Computed properties of C18H10Te4 (P-1)

This crystal was modelled from C18H10O4 (P-1) by replacing O by Te.

Method
Structure relaxed by r2SCAN+D3(BJ) in our DFT code. Relaxed separately: rVV10 (our DFT code).

Computing times, on virtual CPUs of a shared AMD EPYC server
Method | k-points | One run
r2SCAN+D3(BJ) (our DFT code) | 4×4×3 | 1.7 min on 1 CPU
rVV10 (our DFT code) | 4×4×3 | 1.7 min on 1 CPU
OFR2 (VASP) | 4×4×3 | not given
r2SCAN+D3(BJ)-ATM (our DFT code) | 4×4×3 | 52 s on 4 CPUs
HSE06+D3(BJ) (our DFT code) | 3×3×2 | 64 s on 2 CPUs
One run is the wall time to compute the 32-atom cell from scratch, at fixed geometry with those k-points, plus any analysis of its bands, orbitals and charges, which differs between methods. Semilocal runs correct the energies, forces and stresses of HSE06+D3(BJ) (our DFT code) for a coarse k-mesh, and a single run's time leaves them out.

An atom moved by 1.7 Å as the cell relaxed, so its bonds may not be those that it was built with. The cell's proportions changed by 69% as it relaxed. The formation energy's elemental references include diamond-cubic C.

Structure
Triclinic, P-1 (No. 2), with a = 7.000 Å, b = 7.434 Å, c = 8.798 Å, α = 68.4°, β = 89.6°, γ = 78.1°
H 2i (0.115, 0.930, 0.310), 2i (0.907, 0.126, 0.396), 2i (0.814, 0.463, 0.186), 2i (0.319, 0.254, 0.737), 2i (0.468, 0.047, 0.655)
C 2i (0.237, 0.642, 0.187), 2i (0.224, 0.621, 0.352), 2i (0.156, 0.782, 0.403), 2i (0.143, 0.750, 0.566), 2i (0.200, 0.558, 0.686), 2i (0.272, 0.400, 0.642), 2i (0.285, 0.425, 0.476), 2i (0.360, 0.266, 0.423), 2i (0.457, 0.076, 0.524)
Te 2i (0.328, 0.369, 0.169), 2i (0.798, 0.098, 0.014)

Properties
Property | Method and value
Formation energy (eV/atom) | r2SCAN+D3(BJ) gives 0.157, rVV10 gives 0.123
Volume per atom (Å³) | r2SCAN+D3(BJ) gives 12.98, rVV10 gives 12.90
Bulk modulus (GPa) | rVV10 gives 18
Shear modulus (GPa) | rVV10 gives 8

It has no band gap in r2SCAN+D3(BJ).

Stability
At 0 K, r2SCAN+D3(BJ) finds no imaginary vibration at the zone centre. In r2SCAN+D3(BJ) it is unstable against its elements.